Crystal record: ScZr4Ga (Cmmm)

ScZr4Ga was modelled from ScZr4In (Cmmm) by replacing In by Mg, then replacing Mg by Ga.

Method
The geometry is from r2SCAN (500 eV cutoff) under symmetry constraints. Values from the hybrid HSE12s and PBEsol follow a separate relaxation.

Computing times, on virtual CPUs of a shared Intel Xeon server
Method | k-points | One run
r2SCAN | 9×9×9 | 3.4 min on 1 CPU
PBEsol | 9×9×9 | 2.3 min on 1 CPU
HSE12s | 7×7×7 | 91 s on 6 CPUs
One run is the wall time to compute the 6-atom cell from scratch, at fixed geometry with those k-points, plus any analysis of its bands, orbitals and charges, which differs between methods.

HSE12s tends to make a metal's bands too wide and its moments too large, so a GGA is often nearer to measurement. HSE12s is a refit of the screened hybrid HSE06, with more exact exchange of half the range. The density of states is a broadened average over interpolated bands, and can be 20% or more from the value at the Fermi level itself.

Structure
The crystal is orthorhombic (Cmmm). Its primitive cell in extended XYZ format, in Å:
6
Lattice="2.2359 -7.0969 0 2.2359 7.0969 0 0 0 4.1042" pbc="T T T"
Sc 0 0 0
Zr 2.236 -2.238 0
Zr 2.236 2.238 0
Zr 2.236 -4.637 2.052
Zr 2.236 4.637 2.052
Ga 2.236 0 2.052

Properties
Property | r2SCAN | HSE12s | PBEsol
Formation energy (eV/atom) | −0.200 | n/a | −0.210
Volume per atom (Å³) | 21.71 | 22.11 | 20.82
Bulk modulus (GPa) | n/a | n/a | 91
Density of states at E_F (states/eV per atom) | 1.04 | 0.68 | 1.08
Shear modulus (GPa) | n/a | n/a | 20
Debye temperature from elasticity (K) | n/a | n/a | 219
Highest phonon at Γ (cm⁻¹) | 223 | n/a | 224

It has no band gap in r2SCAN, and the states at the Fermi level are mainly Zr d. It has none in HSE12s either. The machine-learned potential PET-OMat-S has no result, as it relaxes the parent to another structure.

Stability
At 0 K, r2SCAN finds no imaginary vibration at the zone centre.